Relaxed structures: In4Sn5

One point defect at a time was put into In4Sn5: In vacancy; Sn vacancy (next to 8 In and 4 Sn); Sn vacancy (next to 6 In and 6 Sn). The perfect cell has 27 atoms. Its lattice was held, and the atoms relaxed.

In4Sn5 (I4/mmm), relaxed in r2SCAN:
{"group": "I4/mmm", "cell": {"a": 10.245, "c": 4.611}, "sites": [["In", "8h", 0.1659, 0.1659, 0.5], ["Sn", "2a", 0, 0, 0], ["Sn", "8i", 0, 0.3338, 0]]}

In4Sn5 (I4/mmm), relaxed in PBEsol:
{"group": "I4/mmm", "cell": {"a": 10.104, "c": 4.603}, "sites": [["In", "8h", 0.1659, 0.1659, 0.5], ["Sn", "2a", 0, 0, 0], ["Sn", "8i", 0, 0.3337, 0]]}

In4Sn5 (I4/mmm), relaxed in r2SCAN+rVV10:
{"group": "I4/mmm", "cell": {"a": 10.192, "c": 4.568}, "sites": [["In", "8h", 0.1662, 0.1662, 0.5], ["Sn", "2a", 0, 0, 0], ["Sn", "8i", 0, 0.3327, 0]]}

A neutral In vacancy in In4Sn5 (I4/mmm), 27-atom cell, relaxed in r2SCAN:
{"group": "Fmm2", "cell": {"a": 13.832, "b": 14.489, "c": 14.489}, "sites": [["In", "4a", 0, 0, 0.3327], ["In", "8c", 0, 0.1522, 0.5107], ["In", "8d", 0.1602, 0, 0.8271], ["In", "8d", 0.1652, 0, 0.1658], ["In", "16e", 0.1629, 0.1684, 0.9987], ["Sn", "4a", 0, 0, 0.9966], ["Sn", "8c", 0, 0.1673, 0.1646], ["Sn", "8c", 0, 0.1702, 0.8303], ["Sn", "8d", 0.1736, 0, 0.4977], ["Sn", "16e", 0.1625, 0.1664, 0.3354], ["Sn", "16e", 0.1687, 0.1668, 0.6688]]}

A neutral In vacancy in In4Sn5 (I4/mmm), 27-atom cell, relaxed in PBEsol:
{"group": "Fmm2", "cell": {"a": 13.81, "b": 14.289, "c": 14.289}, "sites": [["In", "4a", 0, 0, 0.3345], ["In", "8c", 0, 0.1578, 0.5063], ["In", "8d", 0.1621, 0, 0.8292], ["In", "8d", 0.1652, 0, 0.1664], ["In", "16e", 0.1645, 0.1674, 0.9992], ["Sn", "4a", 0, 0, 0.9976], ["Sn", "8c", 0, 0.1671, 0.1653], ["Sn", "8c", 0, 0.1682, 0.8314], ["Sn", "8d", 0.1701, 0, 0.5004], ["Sn", "16e", 0.1644, 0.1664, 0.3338], ["Sn", "16e", 0.1666, 0.1658, 0.6679]]}

A neutral In vacancy in In4Sn5 (I4/mmm), 27-atom cell, relaxed in r2SCAN+rVV10:
{"group": "Fmm2", "cell": {"a": 13.705, "b": 14.414, "c": 14.414}, "sites": [["In", "4a", 0, 0, 0.3335], ["In", "8c", 0, 0.1532, 0.5101], ["In", "8d", 0.1612, 0, 0.8269], ["In", "8d", 0.1645, 0, 0.1664], ["In", "16e", 0.1626, 0.1685, 0.9985], ["Sn", "4a", 0, 0, 0.9968], ["Sn", "8c", 0, 0.1674, 0.1649], ["Sn", "8c", 0, 0.1677, 0.8293], ["Sn", "8d", 0.173, 0, 0.499], ["Sn", "16e", 0.1624, 0.1668, 0.3359], ["Sn", "16e", 0.1684, 0.1659, 0.6681]]}

A neutral Sn vacancy (next to 8 In and 4 Sn) in In4Sn5 (I4/mmm), 27-atom cell, relaxed in r2SCAN:
{"group": "I4/mmm", "cell": {"a": 10.245, "c": 13.832}, "sites": [["In", "8h", 0.1655, 0.1655, 0.5], ["In", "16m", 0.163, 0.163, 0.1638], ["Sn", "4e", 0, 0, 0.3297], ["Sn", "8i", 0, 0.3285, 0], ["Sn", "16n", 0, 0.3345, 0.3346]]}

A neutral Sn vacancy (next to 8 In and 4 Sn) in In4Sn5 (I4/mmm), 27-atom cell, relaxed in PBEsol:
{"group": "I4/mmm", "cell": {"a": 10.104, "c": 13.81}, "sites": [["In", "8h", 0.1656, 0.1656, 0.5], ["In", "16m", 0.1632, 0.1632, 0.1624], ["Sn", "4e", 0, 0, 0.3303], ["Sn", "8i", 0, 0.3324, 0], ["Sn", "16n", 0, 0.3325, 0.3329]]}

A neutral Sn vacancy (next to 8 In and 4 Sn) in In4Sn5 (I4/mmm), 27-atom cell, relaxed in r2SCAN+rVV10:
{"group": "I4/mmm", "cell": {"a": 10.192, "c": 13.705}, "sites": [["In", "8h", 0.1669, 0.1669, 0.5], ["In", "16m", 0.1639, 0.1639, 0.171], ["Sn", "4e", 0, 0, 0.3326], ["Sn", "8i", 0, 0.3066, 0], ["Sn", "16n", 0, 0.3414, 0.3416]]}

A neutral Sn vacancy (next to 6 In and 6 Sn) in In4Sn5 (I4/mmm), 27-atom cell, relaxed in r2SCAN:
{"group": "Imm2", "cell": {"a": 10.245, "b": 13.832, "c": 10.245}, "sites": [["In", "4c", 0.1717, 0.5, "1/6"], ["In", "4c", 0.1763, 0.5, 0.8429], ["In", "8e", 0.161, 0.1663, 0.8308], ["In", "8e", 0.161, 0.1594, 0.1718], ["Sn", "2a", 0, 0, 0.6365], ["Sn", "2a", 0, 0, 0.9956], ["Sn", "4c", 0.1672, 0.5, 0.4953], ["Sn", "4d", 0, 0.3345, 0.3319], ["Sn", "4d", 0, 0.3365, 0.0064], ["Sn", "4d", 0, 0.342, 0.6668], ["Sn", "8e", 0.1647, 0.1734, 0.5012]]}

A neutral Sn vacancy (next to 6 In and 6 Sn) in In4Sn5 (I4/mmm), 27-atom cell, relaxed in PBEsol:
{"group": "Imm2", "cell": {"a": 10.104, "b": 13.81, "c": 10.104}, "sites": [["In", "4c", 0.1695, 0, 0.1662], ["In", "4c", 0.1743, 0, 0.8395], ["In", "8e", 0.1605, 0.3389, 0.1702], ["In", "8e", 0.1648, 0.332, 0.8313], ["Sn", "2b", 0, 0.5, 0.6502], ["Sn", "2b", 0, 0.5, 0.991], ["Sn", "4c", 0.1684, 0, 0.4993], ["Sn", "4d", 0, 0.1609, 0.667], ["Sn", "4d", 0, 0.1647, 0.0035], ["Sn", "4d", 0, 0.1653, 0.3335], ["Sn", "8e", 0.164, 0.3302, 0.5005]]}

A neutral Sn vacancy (next to 6 In and 6 Sn) in In4Sn5 (I4/mmm), 27-atom cell, relaxed in r2SCAN+rVV10:
{"group": "Imm2", "cell": {"a": 10.192, "b": 13.705, "c": 10.192}, "sites": [["In", "4c", 0.1669, 0.5, 0.1612], ["In", "4c", 0.1684, 0.5, 0.8395], ["In", "8e", 0.1572, 0.1507, 0.8313], ["In", "8e", 0.167, 0.1637, 0.1755], ["Sn", "2a", 0, 0, 0.031], ["Sn", "2a", 0, 0, 0.6139], ["Sn", "4c", 0.1612, 0.5, 0.5049], ["Sn", "4d", 0, 0.3301, 0.0026], ["Sn", "4d", 0, 0.3312, 0.6717], ["Sn", "4d", 0, 0.3345, 0.3306], ["Sn", "8e", 0.1712, 0.1739, 0.4936]]}
